PbReO3 (P63mc)

This crystal was modelled from SrReO3 (P63mc; itself made from BaMnO3 by substitution) by replacing Sr by Pb.

How was it computed?
Structure relaxed by PBEsol in the program VASP. Relaxed separately: the machine-learned potential MACE-MPA-0.

Computing times, on virtual CPUs of a shared server
Method | k-points | One run
PBEsol (VASP) | 7×7×6 | 2.6 min on 1 CPU
r2SCAN (VASP) | 7×7×6 | 3.3 min on 2 CPUs
MACE-MPA-0 | n/a | under 1 s on 1 CPU
One run is the wall time to compute the 10-atom cell from scratch, at fixed geometry with those k-points, plus any analysis of its bands, orbitals and charges, which differs between methods.

A machine-learned potential finds that this structure, once disturbed, distorts and gains at least 32 meV per atom. The density of states is a broadened average over interpolated bands, and can be 20% or more from the value at the Fermi level itself.

Where are the atoms?
Hexagonal, P63mc (No. 186), with a = 5.818 Å, c = 5.386 Å
O 6c (0.2978, 0.1489, 0.170)
Pb 2b (1/3, 2/3, 0.411)
Re 2a (0, 0, 0.425)

What does the calculation predict?
Property | PBEsol | MACE-MPA-0
Formation energy (eV/atom) | −1.141 | −1.307
Volume per atom (Å³) | 15.79 | 15.65
Bulk modulus (GPa) | n/a | 52
Density of states at E_F (states/eV per atom) | 0.42 | n/a

It has no band gap in PBEsol, and the states at the Fermi level are mainly Re d and O p.

What is known of its stability?
At 0 K, MACE-MPA-0 finds it unstable, with imaginary vibration at the zone centre (down to 99i cm⁻¹).